Relaxed structures: CaCd2P2

Hydrostatic pressure was applied to CaCd2P2. The atoms and the lattice relaxed at each pressure.

CaCd2P2 (P-3m1), at 1.5 GPa, relaxed in PBEsol (VASP):
{"group": "P-3m1", "cell": {"a": 4.226, "c": 6.86}, "sites": [["Ca", "1a", 0, 0, 0], ["Cd", "2d", "1/3", "2/3", 0.6383], ["P", "2d", "1/3", "2/3", 0.2366]]}

CaCd2P2 (P-3m1), at 1.5 GPa, relaxed in PBE (Quantum ESPRESSO):
{"group": "P-3m1", "cell": {"a": 4.282, "c": 6.981}, "sites": [["Ca", "1a", 0, 0, 0], ["Cd", "2d", "1/3", "2/3", 0.6388], ["P", "2d", "1/3", "2/3", 0.2373]]}

CaCd2P2 (P-3m1), at 3 GPa, relaxed in PBEsol (VASP):
{"group": "P-3m1", "cell": {"a": 4.201, "c": 6.797}, "sites": [["Ca", "1a", 0, 0, 0], ["Cd", "2d", "1/3", "2/3", 0.6384], ["P", "2d", "1/3", "2/3", 0.235]]}

CaCd2P2 (P-3m1), at 3 GPa, relaxed in PBE (Quantum ESPRESSO):
{"group": "P-3m1", "cell": {"a": 4.255, "c": 6.91}, "sites": [["Ca", "1a", 0, 0, 0], ["Cd", "2d", "1/3", "2/3", 0.6388], ["P", "2d", "1/3", "2/3", 0.2357]]}

CaCd2P2 (P-3m1), at 6 GPa, relaxed in PBEsol (VASP):
{"group": "P-3m1", "cell": {"a": 4.16, "c": 6.684}, "sites": [["Ca", "1a", 0, 0, 0], ["Cd", "2d", "1/3", "2/3", 0.6387], ["P", "2d", "1/3", "2/3", 0.2324]]}

CaCd2P2 (P-3m1), at 6 GPa, relaxed in PBE (Quantum ESPRESSO):
{"group": "P-3m1", "cell": {"a": 4.208, "c": 6.786}, "sites": [["Ca", "1a", 0, 0, 0], ["Cd", "2d", "1/3", "2/3", 0.639], ["P", "2d", "1/3", "2/3", 0.233]]}
